Relaxed structures: Pb2ZrSnO6

The Zr and Sn atoms of Pb2ZrSnO6 were arranged in different patterns on the sites that they share. All patterns used one cell of 20 atoms with 4 of these sites, and the atoms and the lattice relaxed.

Pb2ZrSnO6 (P4mm), P4mm order with 67% unlike pairs, relaxed in PBE:
{"group": "P4mm", "cell": {"a": 5.86, "c": 4.244}, "sites": [["O", "1a", 0, 0, 0.025], ["O", "1b", 0.5, 0.5, 0.0271], ["O", "4d", 0.2488, 0.2488, 0.493], ["Pb", "2c", 0, 0.5, 0.1209], ["Sn", "1a", 0, 0, 0.5437], ["Zr", "1b", 0.5, 0.5, 0.5591]]}

Pb2ZrSnO6 (P4mm), P4mm order with 33% unlike pairs, relaxed in PBE:
{"group": "P4mm", "cell": {"a": 4.17, "c": 8.39}, "sites": [["O", "1b", 0.5, 0.5, 0.4822], ["O", "1b", 0.5, 0.5, 0.9881], ["O", "2c", 0, 0.5, 0.258], ["O", "2c", 0, 0.5, 0.7522], ["Pb", "1a", 0, 0, 0.4364], ["Pb", "1a", 0, 0, 0.9393], ["Sn", "1b", 0.5, 0.5, 0.2271], ["Zr", "1b", 0.5, 0.5, 0.7223]]}
